Relaxed structures: Al2PAs

Biaxial strain was applied to Al2PAs in the (001) plane. Positive strain is tensile. The atoms and the rest of the lattice relaxed, so that the only stress is the imposed one.

Al2PAs (P-4m2), -1% biaxial strain in the (001) plane, relaxed in PBEsol (Quantum ESPRESSO):
{"group": "P-4m2", "cell": {"a": 3.901, "c": 5.626}, "sites": [["Al", "2g", 0, 0.5, 0.2413], ["As", "1d", 0, 0, 0.5], ["P", "1b", 0.5, 0.5, 0]]}

Al2PAs (P-4m2), -1% biaxial strain in the (001) plane, relaxed in PBE+D3(BJ) (GPAW):
{"group": "P-4m2", "cell": {"a": 3.895, "c": 5.617}, "sites": [["Al", "2g", 0, 0.5, 0.241], ["As", "1d", 0, 0, 0.5], ["P", "1b", 0.5, 0.5, 0]]}

Al2PAs (P-4m2), -1% biaxial strain in the (001) plane, relaxed in r2SCAN (VASP):
{"group": "P-4m2", "cell": {"a": 3.901, "c": 5.625}, "sites": [["Al", "2g", 0, 0.5, 0.2417], ["As", "1d", 0, 0, 0.5], ["P", "1b", 0.5, 0.5, 0]]}

Al2PAs (P-4m2), -1% biaxial strain in the (001) plane, relaxed in PBE (CP2K):
{"group": "P-4m2", "cell": {"a": 3.935, "c": 5.672}, "sites": [["Al", "2g", 0, 0.5, 0.2413], ["As", "1d", 0, 0, 0.5], ["P", "1b", 0.5, 0.5, 0]]}

Al2PAs (P-4m2), +1% biaxial strain in the (001) plane, relaxed in PBEsol (Quantum ESPRESSO):
{"group": "P-4m2", "cell": {"a": 3.98, "c": 5.512}, "sites": [["Al", "2g", 0, 0.5, 0.241], ["As", "1d", 0, 0, 0.5], ["P", "1b", 0.5, 0.5, 0]]}

Al2PAs (P-4m2), +1% biaxial strain in the (001) plane, relaxed in PBE+D3(BJ) (GPAW):
{"group": "P-4m2", "cell": {"a": 3.973, "c": 5.503}, "sites": [["Al", "2g", 0, 0.5, 0.2408], ["As", "1d", 0, 0, 0.5], ["P", "1b", 0.5, 0.5, 0]]}

Al2PAs (P-4m2), +1% biaxial strain in the (001) plane, relaxed in r2SCAN (VASP):
{"group": "P-4m2", "cell": {"a": 3.98, "c": 5.517}, "sites": [["Al", "2g", 0, 0.5, 0.2416], ["As", "1d", 0, 0, 0.5], ["P", "1b", 0.5, 0.5, 0]]}

Al2PAs (P-4m2), +1% biaxial strain in the (001) plane, relaxed in PBE (CP2K):
{"group": "P-4m2", "cell": {"a": 4.014, "c": 5.568}, "sites": [["Al", "2g", 0, 0.5, 0.2411], ["As", "1d", 0, 0, 0.5], ["P", "1b", 0.5, 0.5, 0]]}

Al2PAs (P-4m2), +2% biaxial strain in the (001) plane, relaxed in PBEsol (Quantum ESPRESSO):
{"group": "P-4m2", "cell": {"a": 4.019, "c": 5.453}, "sites": [["Al", "2g", 0, 0.5, 0.2409], ["As", "1d", 0, 0, 0.5], ["P", "1b", 0.5, 0.5, 0]]}

Al2PAs (P-4m2), +2% biaxial strain in the (001) plane, relaxed in PBE+D3(BJ) (GPAW):
{"group": "P-4m2", "cell": {"a": 4.013, "c": 5.444}, "sites": [["Al", "2g", 0, 0.5, 0.2407], ["As", "1d", 0, 0, 0.5], ["P", "1b", 0.5, 0.5, 0]]}

Al2PAs (P-4m2), +2% biaxial strain in the (001) plane, relaxed in r2SCAN (VASP):
{"group": "P-4m2", "cell": {"a": 4.019, "c": 5.462}, "sites": [["Al", "2g", 0, 0.5, 0.2415], ["As", "1d", 0, 0, 0.5], ["P", "1b", 0.5, 0.5, 0]]}

Al2PAs (P-4m2), +2% biaxial strain in the (001) plane, relaxed in PBE (CP2K):
{"group": "P-4m2", "cell": {"a": 4.054, "c": 5.514}, "sites": [["Al", "2g", 0, 0.5, 0.241], ["As", "1d", 0, 0, 0.5], ["P", "1b", 0.5, 0.5, 0]]}

Al2PAs (P-4m2), +2% biaxial strain in the (001) plane, other dimensions held, relaxed in PBEsol (Quantum ESPRESSO):
{"group": "P-4m2", "cell": {"a": 4.019, "c": 5.57}, "sites": [["Al", "2g", 0, 0.5, 0.2411], ["As", "1d", 0, 0, 0.5], ["P", "1b", 0.5, 0.5, 0]]}

Al2PAs (P-4m2), +2% biaxial strain in the (001) plane, other dimensions held, relaxed in PBE+D3(BJ) (GPAW):
{"group": "P-4m2", "cell": {"a": 4.013, "c": 5.561}, "sites": [["Al", "2g", 0, 0.5, 0.2409], ["As", "1d", 0, 0, 0.5], ["P", "1b", 0.5, 0.5, 0]]}

Al2PAs (P-4m2), +2% biaxial strain in the (001) plane, other dimensions held, relaxed in r2SCAN (VASP):
{"group": "P-4m2", "cell": {"a": 4.019, "c": 5.572}, "sites": [["Al", "2g", 0, 0.5, 0.2417], ["As", "1d", 0, 0, 0.5], ["P", "1b", 0.5, 0.5, 0]]}

Al2PAs (P-4m2), +2% biaxial strain in the (001) plane, other dimensions held, relaxed in PBE (CP2K):
{"group": "P-4m2", "cell": {"a": 4.054, "c": 5.62}, "sites": [["Al", "2g", 0, 0.5, 0.2412], ["As", "1d", 0, 0, 0.5], ["P", "1b", 0.5, 0.5, 0]]}
